Relaxed structures: GaAl5P6

The amount of Si in GaAl5P6 was varied, by putting it in place of one Al atom (site 3 of 3) in cells of 24 and 12 atoms. In each cell the atoms and the lattice relaxed.

Si substituting for Al (site 3 of 3) in GaAl5P6 (C222), 10% Si, relaxed in PBE (VASP):
24
Lattice="5.5015 0.0051 -5.5016 -5.5228 -0.0059 -5.523 -2.7478 8.1349 -0.0047" pbc="T T T"
P -1.384 1.404 -9.61
P -1.383 6.782 -9.638
Si -0.015 2.699 -8.268
Al -2.751 5.4 -8.291
Al -5.51 8.103 -8.268
P -4.138 1.349 -6.908
P 1.341 1.419 -6.916
P -1.351 4.014 -6.927
P -4.127 6.735 -6.889
P 1.352 6.821 -6.877
Ga -5.51 0.008 -5.509
Ga -0.027 0.006 -5.528
Al -2.763 2.682 -5.521
Al 2.746 2.745 -5.509
Al -5.53 5.401 -5.508
Al 0.011 5.412 -5.528
P -1.379 6.774 -4.164
P -1.383 1.364 -4.134
P -4.165 4.019 -4.098
P 1.371 4.074 -4.129
Al -2.771 0.018 -2.775
Al -0.001 2.714 -2.754
Al -2.771 5.441 -2.746
P -1.38 4.08 -1.386

Si substituting for Al (site 3 of 3) in GaAl5P6 (C222), 20% Si, relaxed in PBE (VASP):
12
Lattice="-0.0008 0 -5.4332 -5.533 0 -0.0007 -2.7665 8.1371 -0.0004" pbc="T T T"
P -6.915 6.778 -4.099
P -1.371 1.402 -4.036
P -4.176 4.026 -4.035
Si -5.533 2.705 -2.717
Al -2.767 5.425 -2.717
Al -5.533 8.133 -2.717
P -4.163 1.402 -1.398
P -6.89 4.026 -1.4
P -4.152 6.778 -1.336
Ga -5.533 0.033 -0.001
Al -2.766 2.719 0
Al -5.533 5.396 -0.001
